Crystal record: HgZn3S2Se2 (P3m1)

This crystal was modelled from MgZn3S2Se2 (P3m1; itself made from ZnS by substitution) by replacing Mg by Hg.

Our DFT code relaxed the cell in PBE, with our DFT code's soft PAW datasets, plane waves to 420 eV, Gaussian smearing of 0.02 eV. That geometry also served for the hybrid HSE06@PBE (GPAW). A copy was also relaxed with the machine-learned potential PET-OMAD-S.

Computing times, on virtual CPUs of a shared Intel Xeon (Granite Rapids) server
Method | k-points | One run
PBE (our DFT code) | 7×7×2 | 51 s on 1 CPU
r2SCAN (our DFT code) | 7×7×2 | 31 s on 1 CPU
HSE06@PBE (GPAW) | 4×4×1 | not given
PET-OMAD-S | n/a | under 1 s on 1 CPU
One run is the wall time to compute the 8-atom cell from scratch, at fixed geometry with those k-points, plus any analysis of its bands, orbitals and charges, which differs between methods.

Spin-orbit coupling is left out of the properties listed below, though the crystal holds Hg. The formation energy's elemental references include the S8 molecule.

Property | PBE | HSE06@PBE | PET-OMAD-S
Band gap (eV) | 0.14 | 0.96 | n/a
Formation energy (eV/atom) | −0.576 | n/a | −0.574
Volume per atom (Å³) | 23.40 | n/a | 22.18
Bulk modulus (GPa) | 56 | n/a | 63
Shear modulus (GPa) | 24 | n/a | 25
Highest TO phonon at Γ (cm⁻¹) | 301 | n/a | 312

The PBE gap is so narrow that the bands may be crossed or inverted. Local-orbital vdW-DF2 in the program SIESTA disagrees on the formation energy, giving −0.780 eV/atom.

At 0 K, PBE finds no imaginary vibration at the zone centre, though PET-OMAD-S finds a vibration that is very soft or unstable.

The crystal is trigonal (P3m1). Its primitive cell in fractional coordinates:
a, b, c = 4.019, 4.019, 13.377 Å; α, β, γ = 90°, 90°, 120°
Hg 0 0 0.5174
S 0.6667 0.3333 0.9373
S 0 0 0.7075
Zn 0.6667 0.3333 0.7605
Zn 0.3333 0.6667 0.2387
Zn 0 0 0.99
Se 0.3333 0.6667 0.4233
Se 0 0 0.1753

Hg has 1 S at 2.54 and 3 Se at 2.64 Å.